Computed properties of MgHg3O4 (Cmcm)

This crystal was derived from MgZn3O4 (Cmcm; itself made from ZnO by substitution) by replacing Zn by Hg.

Structure relaxed by PBEsol in our DFT code. Also run on that structure: the hybrid HSE06 (our DFT code). Relaxed separately: the machine-learned potential MACE-MPA-0.

Computing times, on virtual CPUs of a shared AMD EPYC server
Method | k-points | One run
PBEsol (our DFT code) | 6×6×5 | 1.8 min on 1 CPU
r2SCAN (VASP) | 6×6×5 | not given
HLE17 (VASP) | 6×6×5 | not given
HSE06 (our DFT code) | 4×4×3 | 2.2 min on 4 CPUs
DD-RSH-CAM (our DFT code) | 4×4×3 | 3 min on 2 CPUs
MACE-MPA-0 | n/a | under 1 s on 1 CPU
One run is the wall time to compute the 16-atom cell from scratch, at fixed geometry with those k-points, plus any analysis of its bands, orbitals and charges, which differs between methods. One run of DD-RSH-CAM (our DFT code) leaves out the run for its permittivity.

Spin-orbit coupling is left out of the properties listed below, though the crystal holds Hg.

Band gap (eV): PBEsol gives 0.46, HSE06 gives 1.50
Formation energy (eV/atom): PBEsol gives −0.823, MACE-MPA-0 gives −0.923
Volume per atom (Å³): PBEsol gives 15.91, MACE-MPA-0 gives 17.42
Bulk modulus (GPa): MACE-MPA-0 gives 77
Harmonic-mean electron mass (m_e): PBEsol gives 0.320
Harmonic-mean hole mass (m_e): PBEsol gives 4.01

In PBEsol the gap is indirect; the valence edge is mainly O p; the conduction edge is mainly O p and Hg d. The hybrid DD-RSH-CAM in our DFT code disagrees on the band gap, giving 1.88 eV.

At 0 K, PBEsol finds a vibration that is very soft or unstable.

The crystal is orthorhombic (Cmcm). Its primitive cell in extended XYZ format, in Å:
16
Lattice="4.2963 -3.9179 0 4.2963 3.9179 0 0 0 7.5597" pbc="T T T"
O 4.296 -2.314 3.924
O 4.296 2.314 3.636
O 5.84 0.128 1.89
O 2.753 0.128 1.89
O 4.296 -2.314 7.416
O 4.296 2.314 0.144
O 5.84 -0.128 5.67
O 2.753 -0.128 5.67
Mg 4.296 1.357 1.89
Mg 4.296 -1.357 5.67
Hg 1.8 0 3.78
Hg 6.793 0 3.78
Hg 4.296 -1.923 1.89
Hg 1.8 0 0
Hg 6.793 0 0
Hg 4.296 1.923 5.67

Mg has 4 O at 1.97 to 1.99 Å; Hg has 4 O at 2.07 to 2.57 Å.